Relaxed structures: C5H4N2O2

Hydrostatic pressure was applied to C5H4N2O2. The atoms and the lattice relaxed at each pressure.

C5H4N2O2 (P21/m), relaxed in r2SCAN+rVV10:
{"group": "P2_1/m", "cell": {"a": 5.914, "b": 5.96, "c": 7.416, "beta": 111.26}, "sites": [["C", "2e", 0.0871, 0.25, 0.8327], ["C", "2e", 0.1609, 0.75, 0.4821], ["C", "2e", 0.1961, 0.75, 0.6933], ["C", "2e", 0.3212, 0.75, 0.2333], ["C", "2e", 0.3639, 0.75, 0.4297], ["H", "2e", 0.0393, 0.75, 0.879], ["H", "2e", 0.2683, 0.25, 0.9424], ["H", "2e", 0.4536, 0.25, 0.4637], ["H", "2e", 0.4671, 0.75, 0.1782], ["N", "2e", 0.0654, 0.25, 0.6483], ["N", "2e", 0.0957, 0.75, 0.1023], ["O", "2e", 0.0054, 0.25, 0.271], ["O", "2e", 0.3998, 0.75, 0.8169]]}

C5H4N2O2 (P21/m), at 1 GPa, relaxed in r2SCAN+D3(BJ):
{"group": "P2_1/m", "cell": {"a": 5.818, "b": 5.832, "c": 7.39, "beta": 111.09}, "sites": [["C", "2e", 0.0864, 0.25, 0.8332], ["C", "2e", 0.165, 0.75, 0.4817], ["C", "2e", 0.1999, 0.75, 0.693], ["C", "2e", 0.3279, 0.75, 0.2322], ["C", "2e", 0.3711, 0.75, 0.429], ["H", "2e", 0.0411, 0.75, 0.8799], ["H", "2e", 0.2697, 0.25, 0.9431], ["H", "2e", 0.4439, 0.25, 0.4647], ["H", "2e", 0.4756, 0.75, 0.1767], ["N", "2e", 0.0644, 0.25, 0.6485], ["N", "2e", 0.0993, 0.75, 0.1015], ["O", "2e", 0.0045, 0.25, 0.2709], ["O", "2e", 0.4066, 0.75, 0.8166]]}

C5H4N2O2 (P21/m), at 1 GPa, relaxed in rVV10:
{"group": "P2_1/m", "cell": {"a": 5.83, "b": 5.862, "c": 7.462, "beta": 111.46}, "sites": [["C", "2e", 0.0856, 0.25, 0.833], ["C", "2e", 0.1689, 0.75, 0.4827], ["C", "2e", 0.2048, 0.75, 0.6932], ["C", "2e", 0.3317, 0.75, 0.2338], ["C", "2e", 0.3757, 0.75, 0.4302], ["H", "2e", 0.0439, 0.75, 0.8801], ["H", "2e", 0.2706, 0.25, 0.943], ["H", "2e", 0.4375, 0.25, 0.4633], ["H", "2e", 0.4804, 0.75, 0.1793], ["N", "2e", 0.0627, 0.25, 0.6483], ["N", "2e", 0.1011, 0.75, 0.1021], ["O", "2e", 0.0018, 0.25, 0.271], ["O", "2e", 0.414, 0.75, 0.8178]]}

C5H4N2O2 (P21/m), at 1 GPa, relaxed in r2SCAN+rVV10:
{"group": "P2_1/m", "cell": {"a": 5.804, "b": 5.784, "c": 7.382, "beta": 110.99}, "sites": [["C", "2e", 0.0885, 0.25, 0.8334], ["C", "2e", 0.1632, 0.75, 0.4815], ["C", "2e", 0.1977, 0.75, 0.6929], ["C", "2e", 0.3267, 0.75, 0.2317], ["C", "2e", 0.3698, 0.75, 0.4286], ["H", "2e", 0.0391, 0.75, 0.8808], ["H", "2e", 0.2723, 0.25, 0.9435], ["H", "2e", 0.4446, 0.25, 0.465], ["H", "2e", 0.4747, 0.75, 0.1757], ["N", "2e", 0.0668, 0.25, 0.6485], ["N", "2e", 0.0976, 0.75, 0.101], ["O", "2e", 0.0071, 0.25, 0.2708], ["O", "2e", 0.4049, 0.75, 0.8165]]}

C5H4N2O2 (P21/m), at 2 GPa, relaxed in r2SCAN+rVV10:
{"group": "P2_1/m", "cell": {"a": 5.733, "b": 5.658, "c": 7.351, "beta": 110.86}, "sites": [["C", "2e", 0.09, 0.25, 0.8337], ["C", "2e", 0.1642, 0.75, 0.4818], ["C", "2e", 0.1983, 0.75, 0.6935], ["C", "2e", 0.3299, 0.75, 0.2311], ["C", "2e", 0.3734, 0.75, 0.4286], ["H", "2e", 0.0386, 0.75, 0.8832], ["H", "2e", 0.2754, 0.25, 0.9442], ["H", "2e", 0.4391, 0.25, 0.4648], ["H", "2e", 0.4792, 0.75, 0.1746], ["N", "2e", 0.0681, 0.25, 0.6483], ["N", "2e", 0.0984, 0.75, 0.1006], ["O", "2e", 0.0087, 0.25, 0.27], ["O", "2e", 0.4079, 0.75, 0.8174]]}

C5H4N2O2 (P21/m), at 3 GPa, relaxed in r2SCAN+D3(BJ):
{"group": "P2_1/m", "cell": {"a": 5.683, "b": 5.595, "c": 7.334, "beta": 110.81}, "sites": [["C", "2e", 0.0894, 0.25, 0.834], ["C", "2e", 0.1667, 0.75, 0.4819], ["C", "2e", 0.2004, 0.75, 0.6935], ["C", "2e", 0.3337, 0.75, 0.2309], ["C", "2e", 0.3774, 0.75, 0.4287], ["H", "2e", 0.0396, 0.75, 0.8835], ["H", "2e", 0.2758, 0.25, 0.9447], ["H", "2e", 0.4339, 0.25, 0.4648], ["H", "2e", 0.4839, 0.75, 0.1743], ["N", "2e", 0.0674, 0.25, 0.6484], ["N", "2e", 0.1005, 0.75, 0.1003], ["O", "2e", 0.0083, 0.25, 0.2701], ["O", "2e", 0.4115, 0.75, 0.8177]]}

C5H4N2O2 (P21/m), at 3 GPa, relaxed in rVV10:
{"group": "P2_1/m", "cell": {"a": 5.703, "b": 5.626, "c": 7.408, "beta": 111.14}, "sites": [["C", "2e", 0.0872, 0.25, 0.8337], ["C", "2e", 0.1717, 0.75, 0.4826], ["C", "2e", 0.2066, 0.75, 0.6934], ["C", "2e", 0.3383, 0.75, 0.2321], ["C", "2e", 0.3829, 0.75, 0.4295], ["H", "2e", 0.0438, 0.75, 0.8837], ["H", "2e", 0.275, 0.25, 0.9444], ["H", "2e", 0.4269, 0.25, 0.4641], ["H", "2e", 0.489, 0.75, 0.1762], ["N", "2e", 0.0642, 0.25, 0.6481], ["N", "2e", 0.1034, 0.75, 0.1009], ["O", "2e", 0.0039, 0.25, 0.2702], ["O", "2e", 0.42, 0.75, 0.8182]]}

C5H4N2O2 (P21/m), at 3 GPa, relaxed in r2SCAN+rVV10:
{"group": "P2_1/m", "cell": {"a": 5.676, "b": 5.561, "c": 7.323, "beta": 110.74}, "sites": [["C", "2e", 0.0912, 0.25, 0.8342], ["C", "2e", 0.165, 0.75, 0.4819], ["C", "2e", 0.1985, 0.75, 0.6938], ["C", "2e", 0.3326, 0.75, 0.2305], ["C", "2e", 0.3762, 0.75, 0.4286], ["H", "2e", 0.0384, 0.75, 0.8855], ["H", "2e", 0.2778, 0.25, 0.9453], ["H", "2e", 0.4347, 0.25, 0.4647], ["H", "2e", 0.4829, 0.75, 0.1735], ["N", "2e", 0.0693, 0.25, 0.6483], ["N", "2e", 0.0991, 0.75, 0.1], ["O", "2e", 0.0103, 0.25, 0.2695], ["O", "2e", 0.4101, 0.75, 0.818]]}

C5H4N2O2 (P21/m), at 3 GPa, relaxed in HSE06+D3(BJ):
{"group": "P2_1/m", "cell": {"a": 5.695, "b": 5.696, "c": 7.344, "beta": 111.29}, "sites": [["C", "2e", 0.0894, 0.25, 0.8339], ["C", "2e", 0.1667, 0.75, 0.4822], ["C", "2e", 0.2016, 0.75, 0.6938], ["C", "2e", 0.3322, 0.75, 0.2328], ["C", "2e", 0.3769, 0.75, 0.4304], ["H", "2e", 0.0395, 0.75, 0.88], ["H", "2e", 0.2764, 0.25, 0.9451], ["H", "2e", 0.4341, 0.25, 0.4624], ["H", "2e", 0.483, 0.75, 0.1777], ["N", "2e", 0.0665, 0.25, 0.6489], ["N", "2e", 0.0997, 0.75, 0.1015], ["O", "2e", 0.0059, 0.25, 0.2707], ["O", "2e", 0.412, 0.75, 0.8178]]}
